Relaxed structures: MgS

One point defect at a time was put into MgS: S vacancy; O interstitial. The perfect cell has 32 atoms. Its lattice was held, and the atoms relaxed.

A neutral S vacancy in MgS (Fm-3m), 32-atom cell, relaxed in r2SCAN (VASP):
{"group": "Im-3m", "cell": {"a": 10.389}, "sites": [["Mg", "8c", 0.25, 0.25, 0.25], ["Mg", "12d", 0, 0.25, 0.5], ["Mg", "12e", 0, 0, 0.2436], ["S", "6b", 0, 0, 0.5], ["S", "24h", 0, 0.2489, 0.2489]]}

A neutral O interstitial in MgS (Fm-3m), 32-atom cell, relaxed in r2SCAN (VASP):
{"group": "R3m", "cell": {"a": 14.693, "c": 8.997}, "sites": [["Mg", "3a", 0, 0, 0.9982], ["Mg", "9b", 0.0892, 0.1784, 0.68], ["Mg", "9b", 0.1584, 0.0792, 0.3258], ["Mg", "9b", 0.1673, 0.3346, 0.3325], ["Mg", "18c", 0.0815, 0.4148, 0.6681], ["O", "3a", 0, 0, 0.3894], ["S", "3a", 0, 0, 0.5755], ["S", "9b", 0.0856, 0.1713, 0.1597], ["S", "9b", 0.1685, 0.337, 0.8384], ["S", "9b", 0.1706, 0.0853, 0.8413], ["S", "18c", 0.0004, 0.2468, 0.4992]]}

A neutral O interstitial in MgS (Fm-3m), 32-atom cell, relaxed in PBEsol (VASP):
{"group": "R3m", "cell": {"a": 14.645, "c": 8.968}, "sites": [["Mg", "3a", 0, 0, 0.9984], ["Mg", "9b", 0.0895, 0.179, 0.6805], ["Mg", "9b", 0.1584, 0.0792, 0.3264], ["Mg", "9b", 0.1673, 0.3346, 0.332], ["Mg", "18c", 0.0815, 0.4145, 0.668], ["O", "3a", 0, 0, 0.3893], ["S", "3a", 0, 0, 0.5768], ["S", "9b", 0.0857, 0.1713, 0.1592], ["S", "9b", 0.1688, 0.3375, 0.8392], ["S", "9b", 0.1705, 0.0852, 0.8407], ["S", "18c", 0.0005, 0.2467, 0.4989]]}
